Relaxed structures: Cs2PbO3

In Cs2PbO3, every Cs atom was replaced by K, Rb or Tl. Each began in the structure of Cs2PbO3, and the atoms and the lattice relaxed within its symmetry.

Tl2PbO3 (Cmcm), held on the lattice of Cs2PbO3, relaxed in PBEsol:
{"group": "Cmcm", "cell": {"a": 11.262, "b": 7.745, "c": 6.072}, "sites": [["O", "4c", 0, 0.3616, 0.25], ["O", "8e", 0.1274, 0, 0], ["Pb", "4c", 0, 0.0911, 0.25], ["Tl", "8g", 0.1679, 0.414, 0.75]]}
